Relaxed structures: Mo4S3Se5

The amount of P in Mo4S3Se5 was varied, by putting it in place of one S atom (site 1 of 3) in cells of 36 and 24 atoms. In each cell the atoms and the lattice relaxed.

P substituting for S (site 1 of 3) in Mo4S3Se5 (P3m1), 11.1% P, relaxed in PBE+D3(BJ) (VASP):
{"group": "P31m", "cell": {"a": 5.602, "c": 24.668}, "sites": [["Mo", "1a", 0, 0, 0.1169], ["Mo", "1a", 0, 0, 0.636], ["Mo", "2b", "1/3", "2/3", 0.1165], ["Mo", "2b", "1/3", "2/3", 0.636], ["Mo", "3c", 0, 0.6666, 0.8739], ["Mo", "3c", 0, 0.6667, 0.3759], ["P", "1a", 0, 0, 0.9373], ["S", "1a", 0, 0, 0.8125], ["S", "2b", "1/3", "2/3", 0.812], ["S", "2b", "1/3", "2/3", 0.9358], ["S", "3c", 0, 0.6668, 0.6975], ["Se", "1a", 0, 0, 0.3072], ["Se", "1a", 0, 0, 0.4444], ["Se", "2b", "1/3", "2/3", 0.3072], ["Se", "2b", "1/3", "2/3", 0.4444], ["Se", "3c", 0, 0.6661, 0.1852], ["Se", "3c", 0, 0.6666, 0.5668], ["Se", "3c", 0, 0.6689, 0.0481]]}
